Relaxed structures: CdHg2Zn2Te5

One point defect at a time was put into CdHg2Zn2Te5: Te vacancy (site 4 of 5); Hg vacancy (site 1 of 2). The perfect cell has 30 atoms. Its lattice was held, and the atoms relaxed.

CdHg2Zn2Te5 (Cm), relaxed in PBEsol:
{"group": "Cm", "cell": {"a": 7.746, "b": 4.472, "c": 18.497, "beta": 98.02}, "sites": [["Cd", "2a", 0.301, 0, 0.9036], ["Hg", "2a", 0.0994, 0, 0.298], ["Hg", "2a", 0.398, 0.5, 0.6932], ["Te", "2a", 0.0485, 0, 0.1454], ["Te", "2a", 0.1531, 0.5, 0.96], ["Te", "2a", 0.2507, 0, 0.7512], ["Te", "2a", 0.3467, 0.5, 0.5405], ["Te", "2a", 0.4519, 0, 0.3556], ["Zn", "2a", 0.2012, 0.5, 0.1035], ["Zn", "2a", 0.4995, 0, 0.4989]]}

A neutral Te vacancy (site 4 of 5) in CdHg2Zn2Te5 (Cm), 30-atom cell, relaxed in PBEsol:
29
Lattice="-6.708 -3.8729 0 6.708 -3.8729 0 2.236 1.291 18.3158" pbc="T T T"
Te 0.152 -4.939 0.927
Te -1.966 -1.272 0.927
Te 2.338 -1.232 0.856
Cd -4.311 -2.49 1.827
Cd 4.632 -2.489 1.827
Cd 0.261 -2.431 2.35
Te 2.037 -6.324 4.605
Te 4.486 -2.82 4.605
Hg 1.643 -3.292 5.158
Hg 0.206 -0.803 5.158
Hg -2.793 -4.195 5.724
Te 2.118 -3.859 8.137
Te -0.047 -0.109 8.137
Te -2.317 -3.92 8.446
Zn 0 -5.256 9.016
Zn 4.392 -5.118 9.016
Zn 2.089 -1.376 9.175
Te 0.003 -5.191 11.707
Te 4.45 -5.147 11.707
Te 2.227 -1.296 11.821
Hg -0.034 -2.602 12.826
Hg 2.241 -6.426 12.877
Hg 4.5 -2.592 12.877
Te 2.316 -6.372 15.716
Te 4.584 -2.554 15.716
Te 0.058 -2.549 15.682
Zn -2.182 -3.842 16.506
Zn 2.318 -3.759 16.557
Zn 0.139 0.015 16.557

A neutral Hg vacancy (site 1 of 2) in CdHg2Zn2Te5 (Cm), 30-atom cell, relaxed in PBEsol:
29
Lattice="-6.708 -3.8729 0 6.708 -3.8729 0 2.236 1.291 18.3158" pbc="T T T"
Te -0.004 -5.157 0.675
Te -2.232 -1.298 0.675
Te 2.235 -1.292 0.675
Cd 2.234 -6.455 1.724
Cd 0 -2.582 1.749
Cd 4.471 -2.584 1.724
Te 2.237 -6.452 4.561
Te 0.002 -2.581 4.587
Te 4.474 -2.583 4.561
Hg -2.245 -3.878 5.688
Hg 2.246 -3.877 5.691
Hg 6.71 -3.862 5.691
Te -2.248 -3.88 8.492
Te 2.241 -3.879 8.494
Te 6.705 -3.865 8.494
Zn -0.004 -5.17 9.358
Zn 4.465 -5.164 9.358
Zn 2.236 -1.291 9.359
Te -0.001 -4.858 11.961
Te -1.972 -1.445 11.961
Te 1.971 -1.444 11.963
Hg 2.232 -6.454 12.626
Hg 4.471 -2.586 12.626
Te 0.003 -2.58 15.442
Te -4.467 -2.578 15.567
Te 4.478 -2.579 15.567
Zn -2.185 -3.843 16.293
Zn 2.191 -3.841 16.291
Zn 0.005 -0.055 16.291
